Relaxed structures from a DFT study of interstitial Mo in Te (P3121)

They can include metastable forms and reference structures, such as a clean host or a free molecule. Learned potentials proposed many of the starting structures, and made any amorphous part.

A periodic cell (MoTe54, charge +2, atomic moments summing to 1.7 μB), relaxed in r2SCAN+rVV10:
55
Lattice="-13.4167 0 0 -6.7084 -11.6192 0 -6.7084 3.8731 11.8911" pbc="T T T"
Te -9.578 -8.827 0.017
Te -7.347 -4.974 0.009
Te -11.738 -4.921 0.006
Te -9.468 -1.107 0.025
Te -0.652 -1.11 0.005
Te -5.109 -1.099 0.088
Te -16.615 -7.675 1.69
Te -12.084 -7.853 1.872
Te -7.548 -0.052 1.854
Te -7.802 -7.766 1.994
Te -14.469 -3.905 1.985
Te -9.95 -3.862 2.004
Te -5.53 -3.85 1.982
Te -3.216 -0.072 2.034
Te -12.323 -0.035 1.971
Te -18.433 -6.708 3.787
Te -9.611 0.854 3.778
Te -13.814 -6.733 3.895
Te -9.545 -6.72 3.947
Te -11.742 -2.828 3.949
Te -7.283 -2.821 3.945
Te -5.011 0.954 3.94
Te -16.225 -2.959 3.973
Te -13.995 0.995 3.992
Mo -16.202 -8.153 4.394
Te -13.918 -8.836 5.905
Te -7.336 -4.927 5.949
Te -22.996 -8.829 5.964
Te -16.272 -5.064 6.015
Te -11.721 -4.862 6.009
Te -14.054 -1.158 5.978
Te -18.492 -1.123 5.98
Te -9.522 -1.079 6.016
Te -18.324 -8.677 6.08
Te -21.216 -7.74 7.927
Te -18.969 -3.882 7.94
Te -9.929 -3.814 7.949
Te -16.684 -0.021 7.942
Te -7.737 0.046 7.917
Te -12.201 -7.643 8.033
Te -14.466 -3.894 7.968
Te -12.271 -0.11 7.954
Te -16.658 -7.626 8.158
Te -22.935 -6.736 9.9
Te -13.986 -6.646 9.945
Te -11.803 -2.857 9.89
Te -20.69 -2.799 9.879
Te -16.253 -2.816 9.888
Te -18.437 1.042 9.903
Te -14.009 0.979 9.896
Te -9.546 1.116 9.851
Te -18.535 -6.648 10.013
Te -11.899 -5.058 11.817
Te -9.564 -0.966 11.839
Te -20.649 -4.991 11.861

A periodic cell (MoTe54, charge +2), relaxed in r2SCAN+rVV10:
55
Lattice="-13.4167 0 0 -6.7084 -11.6192 0 -6.7084 3.8731 11.8911" pbc="T T T"
Te -9.543 -8.783 0.04
Te -7.332 -4.992 0.043
Te -11.777 -4.879 0.022
Te -0.703 -1.137 0.022
Te -5.071 -1.124 0.084
Te -16.498 -7.659 1.64
Te -7.474 -0.144 1.741
Te -12.155 -7.836 1.872
Te -7.794 -7.736 2.021
Te -9.978 -3.857 2.013
Te -5.498 -3.924 2.031
Te -14.463 -3.84 2.02
Te -12.35 -0.051 1.969
Te -3.215 -0.033 2.046
Te -9.643 0.751 3.722
Te -13.942 -6.756 3.91
Te -7.271 -2.816 3.95
Te -5.04 0.984 3.934
Te -18.427 -6.772 3.997
Te -9.549 -6.7 3.972
Te -16.242 -2.83 3.985
Te -11.761 -2.833 3.971
Te -14.009 1.015 4.001
Mo -16.229 -8.357 4.17
Te -14.066 -8.939 5.809
Te -22.984 -8.827 5.972
Te -16.223 -4.896 6.041
Te -7.332 -4.882 5.977
Te -9.561 -1.168 5.972
Te -18.499 -1.089 5.984
Te -14.059 -1.139 5.99
Te -18.248 -8.697 6.078
Te -11.756 -4.91 6.05
Te -21.192 -7.762 7.919
Te -12.234 -0.12 7.948
Te -7.759 0.003 7.864
Te -12.309 -7.658 8.017
Te -9.927 -3.882 7.965
Te -18.944 -3.843 7.95
Te -14.442 -3.826 7.997
Te -16.688 0.013 7.96
Te -16.613 -7.545 8.137
Te -9.54 1.106 9.845
Te -22.928 -6.75 9.876
Te -13.991 -6.646 9.944
Te -11.756 -2.876 9.921
Te -20.712 -2.761 9.878
Te -16.244 -2.762 9.924
Te -13.977 0.956 9.916
Te -18.478 1.078 9.893
Te -18.499 -6.608 9.983
Te -20.636 -4.978 11.824
Te -9.55 -0.918 11.846
Te -25.22 -5.058 11.869
Te -16.161 2.722 11.867

A periodic cell (MoTe54, charge +2, atomic moments summing to 3.1 μB), relaxed in r2SCAN+rVV10:
55
Lattice="-13.4167 0 0 -6.7084 -11.6192 0 -6.7084 3.8731 11.8911" pbc="T T T"
Te -9.573 -8.823 0.019
Te -7.336 -4.953 0.003
Te -11.741 -4.924 0.005
Te -14.082 -1.13 0.019
Te -9.479 -1.117 0.022
Te -5.085 -1.103 0.066
Te -16.667 -7.679 1.703
Te -12.093 -7.855 1.886
Te -7.569 -0.046 1.86
Te -7.794 -7.759 1.999
Te -14.448 -3.879 1.979
Te -9.954 -3.856 2
Te -5.519 -3.838 1.978
Te -12.307 -0.05 1.97
Te -3.235 -0.06 2.03
Te -9.567 0.829 3.792
Te -13.789 -6.755 3.917
Te -9.543 -6.72 3.949
Te -18.474 -6.64 3.855
Te -16.223 -2.906 3.944
Te -7.278 -2.801 3.943
Te -11.743 -2.837 3.951
Te -13.985 0.994 3.979
Te -5.035 0.983 3.955
Mo -16.189 -8.142 4.368
Te -13.929 -8.838 5.934
Te -22.999 -8.829 5.977
Te -16.303 -5.037 5.959
Te -11.712 -4.899 6.021
Te -7.351 -4.909 5.96
Te -14.057 -1.152 5.968
Te -18.492 -1.103 5.977
Te -9.533 -1.143 6.026
Te -18.342 -8.729 6.064
Te -21.202 -7.736 7.925
Te -18.976 -3.874 7.936
Te -14.466 -3.903 7.946
Te -12.26 -0.096 7.947
Te -16.689 -0.009 7.944
Te -7.74 0.022 7.913
Te -9.939 -3.819 7.958
Te -16.691 -7.615 8.108
Te -12.099 -7.644 8.092
Te -22.92 -6.717 9.914
Te -13.948 -6.666 9.948
Te -11.813 -2.865 9.879
Te -20.696 -2.78 9.882
Te -16.23 -2.827 9.879
Te -18.444 1.048 9.906
Te -13.996 1.008 9.887
Te -9.535 1.066 9.854
Te -18.534 -6.651 9.996
Te -11.9 -5.108 11.792
Te -9.547 -1.012 11.848
Te -20.728 -4.962 11.871

A periodic cell (MoTe54, charge +1, atomic moments summing to 2.4 μB), relaxed in r2SCAN+rVV10:
55
Lattice="-13.4167 0 0 -6.7084 -11.6192 0 -6.7084 3.8731 11.8911" pbc="T T T"
Te -18.53 -8.865 0.019
Te -9.658 -8.789 0
Te -14.049 -1.138 0.022
Te -9.53 -1.055 0.01
Te -14.012 -8.74 0.057
Te -14.405 -3.971 1.864
Te -9.989 -3.881 1.946
Te -7.77 -7.753 1.955
Te -16.809 -7.741 1.995
Te -12.17 -7.647 1.977
Te -5.622 -3.868 1.973
Te -12.261 0.014 1.975
Te -7.742 0.084 1.993
Te -3.309 0.077 1.979
Te -18.701 -6.821 3.884
Te -9.537 -6.705 3.894
Te -14.089 -6.488 3.945
Te -16.155 -2.974 3.891
Te -7.314 -2.79 3.938
Te -14.04 1.062 3.863
Te -9.526 1.122 3.934
Te -5.054 1.139 3.916
Te -11.733 -2.789 3.988
Mo -14.049 -3.839 5.652
Te -16.433 -5.128 5.848
Te -18.624 -8.913 5.916
Te -9.568 -8.798 5.938
Te -5.063 -0.998 5.92
Te -14.035 -8.656 5.957
Te -7.341 -4.89 5.955
Te -9.498 -0.947 5.984
Te -11.587 -4.909 6.069
Te -14.012 -1.102 6.074
Te -16.784 -7.772 7.91
Te -21.174 -7.73 7.925
Te -12.232 -7.682 7.93
Te -18.93 -3.827 7.924
Te -16.722 0.041 7.922
Te -7.692 0.118 7.917
Te -12.14 0.002 8.038
Te -9.8 -3.711 8.105
Te -14.251 -3.953 8.3
Te -22.912 -6.707 9.905
Te -18.54 -6.701 9.875
Te -14.037 -6.74 9.918
Te -20.657 -2.76 9.904
Te -16.367 -2.769 9.925
Te -18.449 1.097 9.886
Te -13.99 1.06 9.893
Te -9.509 1.096 9.857
Te -11.592 -2.727 9.991
Te -9.569 -1.117 11.841
Te -18.459 -1.093 11.856
Te -14.105 -1.077 11.889
Te -11.833 2.858 11.886

A periodic cell (MoTe54, charge +1, atomic moments summing to 0.9 μB), relaxed in r2SCAN+rVV10:
55
Lattice="-13.4167 0 0 -6.7084 -11.6192 0 -6.7084 3.8731 11.8911" pbc="T T T"
Te -18.527 -8.853 0.042
Te -14.087 -1.141 0.017
Te -9.545 -1.023 0.009
Te -14.009 -8.721 0.065
Te -14.401 -3.978 1.811
Te -9.978 -3.942 1.911
Te -7.755 -7.824 1.977
Te -16.804 -7.73 2.005
Te -12.175 -7.638 1.993
Te -5.628 -3.877 1.989
Te -12.235 -0.005 1.952
Te -7.756 0.093 2
Te -3.349 0.082 1.98
Te -16.132 -2.939 3.824
Te -18.674 -6.818 3.92
Te -9.514 -6.757 3.914
Te -14.094 -6.464 3.937
Te -14 0.914 3.931
Te -9.539 1.127 3.937
Te -5.086 1.13 3.934
Te -11.678 -2.776 4.006
Te -7.319 -2.817 3.954
Mo -13.967 -3.716 5.55
Te -16.373 -4.984 5.838
Te -5.094 -1.015 5.925
Te -18.582 -8.895 5.959
Te -9.584 -8.816 5.955
Te -14.06 -8.637 5.961
Te -11.562 -4.876 6.02
Te -7.341 -4.905 5.984
Te -9.51 -0.949 5.991
Te -14.161 -1.09 6.14
Te -16.763 -7.752 7.915
Te -21.187 -7.726 7.937
Te -12.257 -7.678 7.93
Te -18.907 -3.823 7.944
Te -7.701 0.117 7.929
Te -16.783 0.044 7.957
Te -12.126 0.017 8.03
Te -9.794 -3.713 8.072
Te -14.169 -4.008 8.186
Te -14.055 -6.756 9.928
Te -22.919 -6.673 9.914
Te -18.54 -6.69 9.877
Te -20.652 -2.751 9.919
Te -16.27 -2.819 9.872
Te -18.488 1.083 9.934
Te -13.991 1.071 9.884
Te -9.527 1.083 9.863
Te -11.627 -2.715 9.965
Te -9.604 -1.153 11.813
Te -16.345 -4.92 11.886
Te -18.488 -1.121 11.858
Te -14.114 -1.064 11.885
Te -11.844 2.867 11.89

A periodic cell (MoTe54, charge +1, atomic moments summing to 3.8 μB), relaxed in r2SCAN+rVV10:
55
Lattice="-13.4167 0 0 -6.7084 -11.6192 0 -6.7084 3.8731 11.8911" pbc="T T T"
Te -18.527 -8.859 0.018
Te -7.402 -4.987 0.031
Te -9.526 -1.061 0.017
Te -5.108 -1.07 0.021
Te -0.615 -1.05 -0.001
Te -13.977 -8.757 0.078
Te -9.662 -8.756 0.052
Te -14.448 -3.926 1.824
Te -9.984 -3.874 1.932
Te -16.787 -7.727 1.98
Te -12.152 -7.674 1.99
Te -7.77 -7.717 1.985
Te -5.59 -3.882 1.983
Te -7.747 0.042 1.999
Te -3.303 0.043 1.972
Te -12.272 0.056 1.97
Te -9.507 -6.673 3.927
Te -16.168 -2.902 3.859
Te -7.306 -2.803 3.939
Te -11.709 -2.689 3.877
Te -14.033 1.127 3.861
Te -9.515 1.122 3.93
Te -5.045 1.081 3.929
Te -18.53 -6.731 3.955
Te -13.986 -6.581 3.98
Mo -13.865 -3.923 5.333
Te -18.582 -8.894 5.945
Te -5.067 -1.034 5.939
Te -22.958 -8.811 5.967
Te -13.995 -8.712 5.982
Te -20.738 -4.882 5.989
Te -14.022 -1.121 5.996
Te -9.517 -0.97 5.957
Te -16.364 -5.027 6.087
Te -11.484 -5.002 6.111
Te -16.782 -7.81 7.948
Te -21.166 -7.744 7.946
Te -16.727 0.008 7.939
Te -7.73 0.098 7.907
Te -12.181 -7.761 7.98
Te -18.968 -3.799 7.978
Te -12.214 -0.054 7.991
Te -14.515 -3.996 8.067
Te -9.877 -3.721 8.078
Te -9.546 1.097 9.845
Te -18.491 1.179 9.832
Te -22.889 -6.698 9.919
Te -18.515 -6.713 9.905
Te -14.014 -6.661 9.874
Te -20.725 -2.762 9.928
Te -11.811 -2.812 9.92
Te -13.999 1.015 9.897
Te -16.439 -2.682 10.066
Te -9.601 -1.071 11.835
Te -18.511 -1.029 11.875

A periodic cell (MoTe54), relaxed in r2SCAN+rVV10:
55
Lattice="-13.4167 0 0 -6.7084 -11.6192 0 -6.7084 3.8731 11.8911" pbc="T T T"
Te -14.046 -8.856 0.025
Te -5.156 -1.072 -0.001
Te -11.697 -4.952 0.052
Te -5.38 -3.942 1.806
Te -16.647 -7.685 1.92
Te -14.374 -3.845 1.944
Te -7.716 0.101 1.924
Te -7.781 -7.781 1.963
Te -12.192 -7.742 1.961
Te -9.865 -3.874 1.994
Te -12.198 0.03 1.951
Te -3.39 -0.027 1.996
Te -7.196 -2.743 3.642
Te -9.566 -6.772 3.906
Te -18.411 -6.648 3.87
Te -13.926 -6.568 3.915
Te -16.165 -2.897 3.894
Te -11.699 -2.852 3.904
Te -13.989 1.023 3.899
Te -9.462 1.15 3.872
Te -5.137 0.939 3.959
Te -7.266 -4.649 5.801
Te -9.615 -8.878 5.907
Te -18.478 -8.775 5.896
Te -13.97 -8.675 5.902
Te -16.133 -4.981 5.905
Te -11.678 -4.896 5.945
Te -14.043 -1.102 5.896
Te -18.689 -1.392 5.999
Te -9.613 -1.046 5.954
Mo -7.717 -2.496 7.471
Te -21.216 -7.768 7.846
Te -16.75 -7.721 7.918
Te -12.196 -7.703 7.922
Te -14.36 -3.857 7.904
Te -16.874 -0.089 7.885
Te -12.293 0.002 7.894
Te -7.921 0.193 7.949
Te -18.824 -3.93 8.027
Te -9.88 -3.935 8.088
Te -16.168 -2.827 9.841
Te -14.115 1.031 9.816
Te -22.915 -6.743 9.868
Te -18.539 -6.662 9.856
Te -13.973 -6.655 9.873
Te -11.825 -2.698 9.9
Te -18.516 1.018 9.865
Te -9.727 1.172 9.978
Te -20.579 -2.555 10.057
Te -14.042 -1.115 11.742
Te -9.631 -1.021 11.846
Te -16.247 -4.967 11.868
Te -11.767 -4.86 11.853
Te -16.261 2.795 11.879
Te -7.303 2.849 11.888

A periodic cell (MoTe54, atomic moments summing to 1.6 μB), relaxed in r2SCAN+rVV10:
55
Lattice="-13.4167 0 0 -6.7084 -11.6192 0 -6.7084 3.8731 11.8911" pbc="T T T"
Te -14.046 -8.938 0.035
Te -11.761 -4.998 0.033
Te -2.97 -4.839 0.043
Te -5.42 -3.897 1.838
Te -12.185 -7.774 1.932
Te -7.79 -7.767 1.947
Te -7.76 0.023 1.92
Te -16.633 -7.7 1.953
Te -9.914 -3.895 1.98
Te -14.395 -3.82 1.957
Te -12.168 0.04 1.963
Te -3.372 -0.016 1.965
Te -7.226 -2.699 3.709
Te -18.415 -6.654 3.877
Te -9.581 -6.725 3.9
Te -13.965 -6.636 3.877
Te -16.183 -2.869 3.916
Te -11.711 -2.879 3.928
Te -13.981 1.043 3.894
Te -5.133 1.008 3.896
Te -9.516 1.072 3.898
Te -9.627 -8.862 5.897
Te -18.476 -8.792 5.901
Te -14.002 -8.734 5.86
Te -16.063 -5.024 5.859
Te -11.757 -4.985 5.883
Te -7.278 -4.678 5.872
Te -14.014 -1.068 5.908
Te -5.247 -1.294 5.954
Te -9.593 -1.104 6.042
Mo -7.521 -2.444 7.582
Te -21.248 -7.757 7.848
Te -18.705 -3.978 7.85
Te -16.732 -7.734 7.912
Te -12.198 -7.71 7.885
Te -14.341 -3.878 7.866
Te -16.855 -0.067 7.89
Te -12.268 0.03 7.909
Te -7.842 0.228 7.983
Te -9.877 -3.874 8.075
Te -22.952 -6.71 9.849
Te -18.535 -6.611 9.814
Te -16.188 -2.857 9.807
Te -14.087 1.069 9.814
Te -13.961 -6.661 9.851
Te -11.749 -2.715 9.931
Te -18.522 1.023 9.856
Te -9.718 1.192 10.004
Te -20.758 -2.584 10.169
Te -16.243 -4.971 11.849
Te -14.023 -1.077 11.788
Te -11.745 -4.874 11.874
Te -16.303 2.763 11.855
Te -11.87 2.834 11.86
Te -7.277 2.87 11.877

A periodic cell (MoTe54, charge -1, atomic moments summing to 0.7 μB), relaxed in r2SCAN+rVV10:
55
Lattice="-13.4167 0 0 -6.7084 -11.6192 0 -6.7084 3.8731 11.8911" pbc="T T T"
Te -9.529 -8.821 0.018
Te -11.825 -4.967 0.037
Te -7.322 -4.914 0.004
Te -18.562 -9.125 0.13
Te -14.129 -9.01 0.139
Te -9.534 -0.688 0.074
Mo -16.311 -9.97 1.757
Te -3.107 -0.05 1.922
Te -7.716 -7.715 2.014
Te -14.456 -3.816 1.969
Te -10.024 -3.839 1.987
Te -5.545 -3.832 2.002
Te -7.451 -0.001 2.033
Te -12.217 -7.724 2.08
Te -12.012 0.088 2.123
Te -16.606 -7.401 2.2
Te -9.51 -6.678 3.946
Te -16.22 -2.789 3.936
Te -7.323 -2.724 3.931
Te -4.954 1.019 3.913
Te -13.918 -6.656 4
Te -11.755 -2.822 3.967
Te -13.946 1.112 3.991
Te -18.615 -6.532 4.11
Te -9.6 1.36 4.318
Te -22.961 -8.841 5.908
Te -13.992 -8.875 6.021
Te -18.607 -8.648 6.042
Te -11.825 -5.01 5.975
Te -7.404 -4.912 5.962
Te -16.226 -4.847 5.98
Te -9.613 -1.231 6.046
Te -18.477 -1.08 5.978
Te -13.995 -0.978 5.959
Te -21.053 -7.768 7.867
Te -7.766 -0.055 7.938
Te -12.129 -7.796 8.024
Te -16.537 -7.677 7.988
Te -19.014 -3.853 7.984
Te -9.979 -3.898 7.952
Te -14.39 -3.814 7.983
Te -16.705 0.011 7.97
Te -12.157 0.038 7.981
Te -22.854 -6.557 9.747
Te -14.044 -6.901 9.928
Te -18.387 -6.755 9.908
Te -20.771 -2.856 9.934
Te -16.207 -2.825 9.901
Te -18.54 1.033 9.935
Te -9.654 0.97 9.856
Te -13.989 1.095 9.887
Te -11.755 -3.017 10
Te -9.635 -1.115 11.843
Te -20.84 2.572 11.846
Te -11.627 2.7 11.837

A periodic cell (MoTe54, charge -1, atomic moments summing to 2.2 μB), relaxed in r2SCAN+rVV10:
55
Lattice="-13.4167 0 0 -6.7084 -11.6192 0 -6.7084 3.8731 11.8911" pbc="T T T"
Te -9.527 -8.822 0.006
Te -11.833 -4.97 0.01
Te -2.889 -4.992 0.01
Te -7.322 -4.907 0.013
Te -18.565 -9.098 0.092
Te -14.144 -8.953 0.128
Mo -16.476 -10.101 1.72
Te -7.725 -7.724 2.005
Te -10.044 -3.864 1.982
Te -14.442 -3.836 1.999
Te -5.566 -3.83 2.009
Te -7.533 -0.025 2.012
Te -3.144 -0.015 1.971
Te -12.252 -7.748 2.056
Te -12.103 0.028 2.163
Te -16.598 -7.424 2.261
Te -9.54 -6.673 3.924
Te -7.341 -2.717 3.936
Te -4.972 1.022 3.931
Te -16.204 -2.808 3.957
Te -11.753 -2.834 3.976
Te -13.974 1.139 4.021
Te -13.884 -6.656 4.055
Te -18.632 -6.553 4.081
Te -9.558 1.345 4.334
Te -9.547 -8.802 5.914
Te -11.832 -5.08 5.942
Te -16.216 -4.877 5.99
Te -7.383 -4.892 5.966
Te -9.618 -1.228 6.043
Te -18.464 -1.077 5.98
Te -13.979 -0.973 5.971
Te -13.985 -8.926 6.061
Te -18.62 -8.643 6.056
Te -21.044 -7.733 7.862
Te -7.761 -0.042 7.934
Te -12.12 -7.779 8.003
Te -16.562 -7.688 7.99
Te -9.954 -3.868 7.957
Te -18.994 -3.848 7.984
Te -14.378 -3.839 7.97
Te -16.679 0.02 7.959
Te -12.155 0.041 7.974
Te -22.854 -6.512 9.732
Te -14.05 -6.873 9.885
Te -18.402 -6.734 9.915
Te -20.714 -2.816 9.931
Te -16.183 -2.828 9.893
Te -18.508 1.032 9.882
Te -9.584 0.999 9.889
Te -13.955 1.097 9.884
Te -11.71 -2.977 9.989
Te -7.391 2.621 11.819
Te -11.632 2.735 11.869
Te -16.195 3.114 11.884

A periodic cell (MoTe54, charge -2), relaxed in r2SCAN+rVV10:
55
Lattice="-13.4167 0 0 -6.7084 -11.6192 0 -6.7084 3.8731 11.8911" pbc="T T T"
Te -13.99 -8.946 0.009
Te -16.171 -4.894 0.031
Te -9.693 -1.17 0.044
Te -18.393 -8.647 0.058
Te -11.778 -5.114 0.101
Te -11.955 -7.688 1.883
Te -5.624 -3.808 1.944
Te -3.371 -0.242 1.896
Te -7.49 -7.456 1.952
Te -14.385 -3.825 2.029
Te -10.03 -3.782 2.031
Te -7.749 0.032 1.982
Te -12.361 0.125 1.961
Te -16.5 -7.608 2.078
Mo -9.665 -9.178 2.193
Te -20.907 -10.29 3.804
Te -4.919 1.178 3.842
Te -9.493 -6.877 3.885
Te -18.243 -6.552 4.029
Te -16.195 -2.844 4.016
Te -7.261 -2.818 3.973
Te -11.8 -2.731 3.963
Te -9.465 1.065 3.957
Te -13.965 -6.553 4.124
Te -18.533 -8.783 5.981
Te -13.969 -8.711 5.973
Te -20.751 -5.06 6.033
Te -16.27 -5.026 5.992
Te -11.794 -4.912 5.985
Te -18.576 -1.249 6.037
Te -14.113 -1.082 5.989
Te -9.509 -1.03 5.989
Te -23.054 -9.012 6.087
Te -16.708 -7.737 7.93
Te -12.072 -7.66 7.902
Te -14.398 -3.8 7.919
Te -9.956 -3.752 7.949
Te -16.79 -0.024 7.945
Te -7.62 0.02 7.945
Te -12.359 0.131 7.895
Te -21.205 -7.714 8.003
Te -18.887 -4.02 7.96
Te -18.706 -6.734 9.813
Te -13.912 -6.544 9.757
Te -16.272 -2.76 9.839
Te -11.697 -2.692 9.891
Te -18.521 1.073 9.911
Te -14.184 1.116 9.865
Te -9.447 1.07 9.866
Te -22.972 -6.687 9.957
Te -20.587 -2.904 9.959
Te -16.259 -5.308 11.561
Te -12.062 2.621 11.759
Te -14.184 -1.163 11.88
Te -7.332 2.885 11.86

A periodic cell (MoTe54, charge -2), relaxed in r2SCAN+rVV10:
55
Lattice="-13.4167 0 0 -6.7084 -11.6192 0 -6.7084 3.8731 11.8911" pbc="T T T"
Te -14.338 -8.817 0.058
Te -7.379 -5.193 0.086
Te -11.76 -5.059 0.061
Te -5.167 -1.368 0.14
Te -16.582 -7.634 1.913
Te -3.344 0.002 1.941
Te -7.836 0.189 1.878
Te -12.044 -7.72 1.98
Te -9.875 -3.852 2.022
Te -14.398 -3.844 1.984
Te -12.324 -0.003 1.966
Te -7.607 -7.811 2.058
Te -5.48 -3.881 2.064
Te -18.392 -6.524 3.829
Te -7.271 -2.661 3.836
Te -9.559 1.221 3.807
Te -13.85 -6.682 3.889
Te -16.142 -2.817 3.923
Te -11.698 -2.843 3.932
Te -14.078 1.011 3.932
Te -5.094 1.186 3.851
Te -9.398 -6.804 3.997
Te -13.873 -8.808 5.844
Te -5.162 -1.068 5.792
Te -16.294 -5.074 5.881
Te -11.742 -4.975 5.949
Te -14.073 -1.176 5.946
Te -9.52 -0.991 5.864
Te -22.991 -8.918 6.002
Te -18.499 -8.674 6.013
Te -20.771 -5.153 6.209
Mo -19.133 -6.7 7.757
Te -16.537 -7.668 7.853
Te -12.166 -7.718 7.95
Te -14.461 -3.9 7.923
Te -16.769 -0.064 7.889
Te -12.263 -0.076 7.943
Te -7.743 0.002 7.88
Te -18.949 -3.882 8.014
Te -9.931 -3.92 7.958
Te -21.26 -8.052 8.266
Te -14.094 -6.702 9.832
Te -9.503 1.018 9.829
Te -16.185 -2.888 9.913
Te -11.806 -2.842 9.884
Te -18.465 0.974 9.891
Te -23.224 -6.613 9.973
Te -20.794 -2.812 9.965
Te -14.009 0.798 9.976
Te -18.66 -6.606 10.304
Te -11.945 -4.988 11.776
Te -16.328 -5.111 11.865
Te -22.991 -1.143 11.89
Te -7.386 2.718 11.87
Te -16.401 2.792 11.879

A periodic cell (MoTe54, charge -2, atomic moments summing to 1.5 μB), relaxed in r2SCAN+rVV10:
55
Lattice="-13.4167 0 0 -6.7084 -11.6192 0 -6.7084 3.8731 11.8911" pbc="T T T"
Te -7.406 -5.06 0.011
Te -2.959 -5.054 0.036
Te -11.769 -4.977 0.039
Te -14.086 -1.191 0.001
Te -9.588 -1.045 0.006
Te -9.594 -8.961 0.064
Te -14.239 -8.774 0.099
Te -5.163 -1.261 0.088
Te -16.518 -7.782 1.877
Te -7.595 -7.8 2.015
Te -12.014 -7.732 2.04
Te -14.538 -3.912 2.025
Te -9.895 -3.86 2.017
Te -5.543 -3.823 1.984
Te -12.306 -0.051 1.974
Te -3.287 -0.042 1.965
Te -7.737 0.102 1.971
Te -18.414 -6.575 3.714
Te -9.541 1.176 3.845
Te -13.875 -6.773 3.938
Te -11.739 -2.884 3.928
Te -7.327 -2.749 3.897
Te -14.096 0.995 3.922
Te -5.091 1.092 3.901
Te -9.42 -6.839 3.972
Te -16.287 -2.936 3.969
Te -22.981 -8.956 5.945
Te -13.848 -8.903 5.89
Te -18.513 -8.503 5.898
Te -11.778 -5.017 5.929
Te -14.133 -1.157 5.925
Te -9.568 -1.028 5.895
Te -5.133 -1.048 5.854
Te -16.463 -5.311 6.049
Te -20.777 -5.098 6.059
Mo -18.763 -6.354 7.655
Te -12.086 -7.792 7.928
Te -14.593 -3.954 7.943
Te -9.978 -3.932 7.936
Te -16.695 -0.003 7.909
Te -12.312 -0.024 7.881
Te -7.822 -0.023 7.923
Te -16.462 -7.848 7.994
Te -19.018 -3.668 8.038
Te -21.039 -7.789 8.185
Te -14.047 -6.784 9.839
Te -16.246 -2.874 9.928
Te -11.86 -2.914 9.855
Te -18.46 0.988 9.896
Te -14.029 0.991 9.887
Te -9.605 1.022 9.864
Te -23.06 -6.641 9.955
Te -20.907 -2.751 10.024
Te -18.574 -6.473 10.249
Te -11.938 -5.056 11.734

A periodic cell (MoTe54, charge -3, atomic moments summing to 0.7 μB), relaxed in r2SCAN+rVV10:
55
Lattice="-13.4167 0 0 -6.7084 -11.6192 0 -6.7084 3.8731 11.8911" pbc="T T T"
Te -9.496 -8.733 0.049
Te -5.077 -8.729 0.01
Te -16.221 -5 0.029
Te -0.653 -1.06 0.018
Te -5.038 -0.936 0.003
Te -9.685 -3.908 1.732
Te -12.314 -7.742 1.936
Te -7.654 -7.661 1.946
Te -7.749 0.154 1.921
Te -16.624 -7.672 2.01
Te -14.34 -3.863 2.026
Te -5.244 -3.789 1.96
Te -3.235 0.106 2.033
Te -12.211 0.05 2.055
Te -9.542 -6.572 3.828
Te -7.097 -2.431 3.752
Te -14.044 -6.782 3.942
Te -18.453 -6.634 3.933
Te -9.535 1.02 3.888
Te -16.191 -2.795 3.95
Te -11.969 -2.742 3.98
Te -14.025 1.109 4.015
Te -4.999 1.164 3.967
Mo -9.374 -3.697 4.309
Te -7.598 -5.24 5.827
Te -9.642 -1.373 5.83
Te -11.607 -4.787 5.875
Te -14.098 -8.959 6.006
Te -18.512 -8.794 5.977
Te -16.279 -4.925 5.979
Te -18.617 -1.194 6.01
Te -23.19 -9.067 6.052
Te -14.189 -0.971 6.065
Te -19.243 -3.847 7.798
Te -21.391 -7.906 7.99
Te -12.232 -7.714 7.96
Te -16.714 -7.633 7.959
Te -14.491 -3.761 7.99
Te -16.719 -0.106 8.009
Te -12.154 0.1 7.974
Te -7.59 0.119 8.036
Te -9.886 -3.649 8.105
Te -23.107 -6.707 9.88
Te -14.011 -6.684 9.896
Te -18.507 -6.554 9.874
Te -20.9 -2.814 9.87
Te -16.33 -2.718 9.911
Te -9.483 1.079 9.872
Te -13.989 1.194 9.874
Te -11.814 -2.648 9.963
Te -18.567 0.923 9.956
Te -16.504 2.402 11.831
Te -21.028 -5.269 11.887
Te -18.792 -1.458 11.88
Te -13.76 -0.988 11.883

A periodic cell (MoTe54, charge -3, atomic moments summing to 0.7 μB), relaxed in r2SCAN+rVV10:
55
Lattice="-13.4167 0 0 -6.7084 -11.6192 0 -6.7084 3.8731 11.8911" pbc="T T T"
Te -14.061 -8.81 0.007
Te -5.166 -8.83 0.044
Te -5.149 -1.18 0.036
Te -9.616 -8.994 0.097
Te -11.716 -5.08 0.061
Te -7.292 -5.156 0.153
Te -11.965 -0.039 1.55
Te -9.748 -4.052 1.918
Te -14.672 -3.901 1.904
Te -7.643 -0.049 1.885
Te -12.258 -7.73 2.014
Te -16.762 -7.627 1.963
Te -5.505 -3.87 1.986
Te -7.705 -7.858 2.081
Te -3.292 0.016 2.069
Te -12.021 -3.032 3.594
Te -9.541 1.015 3.801
Te -16.311 -2.788 3.941
Te -7.344 -2.729 3.93
Te -18.496 -6.661 3.958
Te -13.988 -6.737 4.011
Te -9.522 -6.615 3.952
Te -5.025 1.088 4.031
Te -14.031 1.164 4.037
Mo -11.878 -0.537 4.127
Te -9.756 -1.149 5.733
Te -11.914 -5.014 5.903
Te -18.565 -8.911 6.049
Te -16.331 -5.038 5.995
Te -7.324 -4.857 5.965
Te -13.893 -1.031 5.962
Te -9.605 -8.673 6.077
Te -18.439 -1.009 6.053
Te -13.95 -8.945 6.23
Te -10.154 -3.619 7.802
Te -14.496 -3.951 7.948
Te -12.055 -7.677 8.035
Te -16.735 -7.635 7.973
Te -21.193 -7.544 7.997
Te -18.937 -3.742 7.958
Te -12.133 0.19 8.049
Te -16.498 0.105 8.105
Te -7.586 0.204 8.107
Te -11.916 -2.686 9.84
Te -20.717 -2.626 9.848
Te -9.57 1.169 9.835
Te -13.966 -6.753 9.948
Te -18.488 -6.586 9.916
Te -22.948 -6.457 9.864
Te -16.207 -2.938 9.96
Te -18.235 1.09 10.023
Te -13.988 1.243 9.998
Te -9.724 -1.158 11.826
Te -7.458 2.621 11.842
Te -16.074 2.528 11.855
